Relaxed structures: YScCu2O2Se2

In YScCu2O2Se2, one Y atom in 4 was replaced by Ca, La or Pb. All runs used one cell of 32 atoms, in which the atoms and the lattice relaxed.

YScCu2O2Se2 (P4mm), relaxed in r2SCAN+SOC:
{"group": "P4mm", "cell": {"a": 3.777, "c": 8.738}, "sites": [["Cu", "2c", 0, 0.5, 0.3735], ["O", "2c", 0, 0.5, 0.8605], ["Sc", "1b", 0.5, 0.5, 0.7554], ["Se", "1a", 0, 0, 0.5566], ["Se", "1b", 0.5, 0.5, 0.1812], ["Y", "1a", 0, 0, 0.9972]]}

YScCu2O2Se2 (P4mm), relaxed in HSE06:
{"group": "P4mm", "cell": {"a": 3.783, "c": 8.768}, "sites": [["Cu", "2c", 0, 0.5, 0.3733], ["O", "2c", 0, 0.5, 0.8608], ["Sc", "1b", 0.5, 0.5, 0.7578], ["Se", "1a", 0, 0, 0.5574], ["Se", "1b", 0.5, 0.5, 0.1795], ["Y", "1a", 0, 0, 0.9956]]}

YScCu2O2Se2 (P4mm), relaxed in HISS+SOC:
{"group": "P4mm", "cell": {"a": 3.782, "c": 8.764}, "sites": [["Cu", "2c", 0, 0.5, 0.3735], ["O", "2c", 0, 0.5, 0.8609], ["Sc", "1b", 0.5, 0.5, 0.7587], ["Se", "1a", 0, 0, 0.5561], ["Se", "1b", 0.5, 0.5, 0.1796], ["Y", "1a", 0, 0, 0.9953]]}

Ca substituting for Y in YScCu2O2Se2 (P4mm), 1 in 4, relaxed in r2SCAN:
{"group": "I4mm", "cell": {"a": 7.587, "c": 17.58}, "sites": [["Ca", "2a", 0, 0, 0.9988], ["Cu", "8d", 0, 0.2476, 0.3136], ["Cu", "8d", 0, 0.2508, 0.815], ["O", "8d", 0, 0.249, 0.5693], ["O", "8d", 0, 0.2544, 0.0705], ["Sc", "8c", 0.2463, 0.2463, 0.1188], ["Se", "2a", 0, 0, 0.2216], ["Se", "2a", 0, 0, 0.7263], ["Se", "4b", 0, 0.5, 0.2253], ["Se", "8c", 0.2478, 0.2478, 0.4072], ["Y", "2a", 0, 0, 0.5026], ["Y", "4b", 0, 0.5, 0.003]]}

Ca substituting for Y in YScCu2O2Se2 (P4mm), 1 in 4, relaxed in PBEsol:
{"group": "I4mm", "cell": {"a": 7.527, "c": 17.302}, "sites": [["Ca", "2a", 0, 0, 0.9988], ["Cu", "8d", 0, 0.248, 0.3138], ["Cu", "8d", 0, 0.2508, 0.815], ["O", "8d", 0, 0.2488, 0.5691], ["O", "8d", 0, 0.2545, 0.0707], ["Sc", "8c", 0.247, 0.247, 0.12], ["Se", "2a", 0, 0, 0.2211], ["Se", "2a", 0, 0, 0.7247], ["Se", "4b", 0, 0.5, 0.224], ["Se", "8c", 0.2482, 0.2482, 0.4075], ["Y", "2a", 0, 0, 0.5011], ["Y", "4b", 0, 0.5, 0.0021]]}

Ca substituting for Y in YScCu2O2Se2 (P4mm), 1 in 4, relaxed in r2SCAN+SOC:
{"group": "I4mm", "cell": {"a": 7.587, "c": 17.581}, "sites": [["Ca", "2a", 0, 0, 0.9988], ["Cu", "8d", 0, 0.2476, 0.3135], ["Cu", "8d", 0, 0.2509, 0.8149], ["O", "8d", 0, 0.249, 0.5694], ["O", "8d", 0, 0.2544, 0.0705], ["Sc", "8c", 0.2462, 0.2462, 0.1188], ["Se", "2a", 0, 0, 0.2215], ["Se", "2a", 0, 0, 0.7263], ["Se", "4b", 0, 0.5, 0.2252], ["Se", "8c", 0.2478, 0.2478, 0.4072], ["Y", "2a", 0, 0, 0.5027], ["Y", "4b", 0, 0.5, 0.0031]]}

La substituting for Y in YScCu2O2Se2 (P4mm), 1 in 4, relaxed in r2SCAN:
{"group": "I4mm", "cell": {"a": 7.606, "c": 17.513}, "sites": [["Cu", "8d", 0, 0.2475, 0.3103], ["Cu", "8d", 0, 0.2508, 0.8148], ["La", "2a", 0, 0, 0.9912], ["O", "8d", 0, 0.2493, 0.5708], ["O", "8d", 0, 0.2542, 0.0715], ["Sc", "8c", 0.2495, 0.2495, 0.1226], ["Se", "2a", 0, 0, 0.2191], ["Se", "2a", 0, 0, 0.7245], ["Se", "4b", 0, 0.5, 0.2233], ["Se", "8c", 0.2442, 0.2442, 0.4078], ["Y", "2a", 0, 0, 0.5035], ["Y", "4b", 0, 0.5, 0.0035]]}

La substituting for Y in YScCu2O2Se2 (P4mm), 1 in 4, relaxed in PBEsol:
{"group": "I4mm", "cell": {"a": 7.549, "c": 17.213}, "sites": [["Cu", "8d", 0, 0.2474, 0.3104], ["Cu", "8d", 0, 0.2511, 0.8153], ["La", "2a", 0, 0, 0.9903], ["O", "8d", 0, 0.2494, 0.5709], ["O", "8d", 0, 0.254, 0.0714], ["Sc", "8c", 0.2495, 0.2495, 0.1236], ["Se", "2a", 0, 0, 0.218], ["Se", "2a", 0, 0, 0.7238], ["Se", "4b", 0, 0.5, 0.2223], ["Se", "8c", 0.244, 0.244, 0.4081], ["Y", "2a", 0, 0, 0.5026], ["Y", "4b", 0, 0.5, 0.0024]]}

La substituting for Y in YScCu2O2Se2 (P4mm), 1 in 4, relaxed in r2SCAN+SOC:
{"group": "I4mm", "cell": {"a": 7.606, "c": 17.515}, "sites": [["Cu", "8d", 0, 0.2476, 0.3102], ["Cu", "8d", 0, 0.2508, 0.8148], ["La", "2a", 0, 0, 0.9912], ["O", "8d", 0, 0.2493, 0.5708], ["O", "8d", 0, 0.2542, 0.0715], ["Sc", "8c", 0.2495, 0.2495, 0.1226], ["Se", "2a", 0, 0, 0.2191], ["Se", "2a", 0, 0, 0.7245], ["Se", "4b", 0, 0.5, 0.2232], ["Se", "8c", 0.2441, 0.2441, 0.4078], ["Y", "2a", 0, 0, 0.5036], ["Y", "4b", 0, 0.5, 0.0035]]}

La substituting for Y in YScCu2O2Se2 (P4mm), 1 in 4, relaxed in HSE06:
{"group": "I4mm", "cell": {"a": 7.618, "c": 17.574}, "sites": [["Cu", "8d", 0, 0.2477, 0.3105], ["Cu", "8d", 0, 0.2514, 0.8149], ["La", "2a", 0, 0, 0.9917], ["O", "8d", 0, 0.2493, 0.5707], ["O", "8d", 0, 0.254, 0.0711], ["Sc", "8c", 0.2494, 0.2494, 0.1213], ["Se", "2a", 0, 0, 0.2188], ["Se", "2a", 0, 0, 0.7244], ["Se", "4b", 0, 0.5, 0.2227], ["Se", "8c", 0.2441, 0.2441, 0.4089], ["Y", "2a", 0, 0, 0.5044], ["Y", "4b", 0, 0.5, 0.0043]]}

La substituting for Y in YScCu2O2Se2 (P4mm), 1 in 4, relaxed in HISS+SOC:
{"group": "I4mm", "cell": {"a": 7.617, "c": 17.565}, "sites": [["Cu", "8d", 0, 0.2477, 0.3105], ["Cu", "8d", 0, 0.2514, 0.8147], ["La", "2a", 0, 0, 0.9917], ["O", "8d", 0, 0.2493, 0.5707], ["O", "8d", 0, 0.2541, 0.071], ["Sc", "8c", 0.2494, 0.2494, 0.1208], ["Se", "2a", 0, 0, 0.2195], ["Se", "2a", 0, 0, 0.7251], ["Se", "4b", 0, 0.5, 0.2234], ["Se", "8c", 0.2442, 0.2442, 0.4089], ["Y", "2a", 0, 0, 0.5044], ["Y", "4b", 0, 0.5, 0.0044]]}

Pb substituting for Y in YScCu2O2Se2 (P4mm), 1 in 4, relaxed in r2SCAN:
{"group": "I4mm", "cell": {"a": 7.612, "c": 17.686}, "sites": [["Cu", "8d", 0, 0.2466, 0.3105], ["Cu", "8d", 0, 0.2516, 0.8161], ["O", "8d", 0, 0.248, 0.5692], ["O", "8d", 0, 0.2581, 0.0739], ["Pb", "2a", 0, 0, 0.994], ["Sc", "8c", 0.2496, 0.2496, 0.1204], ["Se", "2a", 0, 0, 0.2206], ["Se", "2a", 0, 0, 0.7267], ["Se", "4b", 0, 0.5, 0.2252], ["Se", "8c", 0.2428, 0.2428, 0.4051], ["Y", "2a", 0, 0, 0.502], ["Y", "4b", 0, 0.5, 0.0044]]}

Pb substituting for Y in YScCu2O2Se2 (P4mm), 1 in 4, relaxed in PBEsol:
{"group": "I4mm", "cell": {"a": 7.551, "c": 17.428}, "sites": [["Cu", "8d", 0, 0.2467, 0.3105], ["Cu", "8d", 0, 0.2519, 0.8161], ["O", "8d", 0, 0.2478, 0.5693], ["O", "8d", 0, 0.2583, 0.0743], ["Pb", "2a", 0, 0, 0.9925], ["Sc", "8c", 0.2499, 0.2499, 0.1216], ["Se", "2a", 0, 0, 0.2196], ["Se", "2a", 0, 0, 0.7257], ["Se", "4b", 0, 0.5, 0.2241], ["Se", "8c", 0.2431, 0.2431, 0.4054], ["Y", "2a", 0, 0, 0.5011], ["Y", "4b", 0, 0.5, 0.0037]]}

Pb substituting for Y in YScCu2O2Se2 (P4mm), 1 in 4, relaxed in r2SCAN+SOC:
{"group": "I4mm", "cell": {"a": 7.61, "c": 17.691}, "sites": [["Cu", "8d", 0, 0.247, 0.3105], ["Cu", "8d", 0, 0.2513, 0.816], ["O", "8d", 0, 0.2479, 0.569], ["O", "8d", 0, 0.2581, 0.0741], ["Pb", "2a", 0, 0, 0.9945], ["Sc", "8c", 0.25, 0.25, 0.1204], ["Se", "2a", 0, 0, 0.221], ["Se", "2a", 0, 0, 0.7261], ["Se", "4b", 0, 0.5, 0.2251], ["Se", "8c", 0.243, 0.243, 0.405], ["Y", "2a", 0, 0, 0.5017], ["Y", "4b", 0, 0.5, 0.0043]]}
